Relaxed structures from a DFT study of InAs (F-43m) with Sn on 3.7% of the In sites (6.6×10²⁰ cm⁻³); periodic array of neutral dopants, at the undoped r2SCAN+rVV10 lattice

They can include metastable forms, forms that only their symmetry keeps from distorting, and reference structures, such as a clean host or a free molecule. Many lattices were held, and may come from another functional.

A doped cell (In26SnAs27), relaxed in r2SCAN on the undoped crystal's lattice:
{"group": "F-43m", "cell": {"a": 18.247}, "sites": [["As", "4c", 0.25, 0.25, 0.25], ["As", "16e", 0.0833, 0.0833, 0.5833], ["As", "16e", 0.0838, 0.0838, 0.9162], ["As", "24g", 0.0835, 0.25, 0.75], ["As", "48h", 0.0833, 0.0833, 0.2503], ["In", "16e", 0.1666, 0.1666, 0.6666], ["In", "16e", 0.1668, 0.1668, 0.3332], ["In", "24f", 0, 0, 0.3337], ["In", "48h", 0.001, 0.1673, 0.1673], ["Sn", "4a", 0, 0, 0]]}
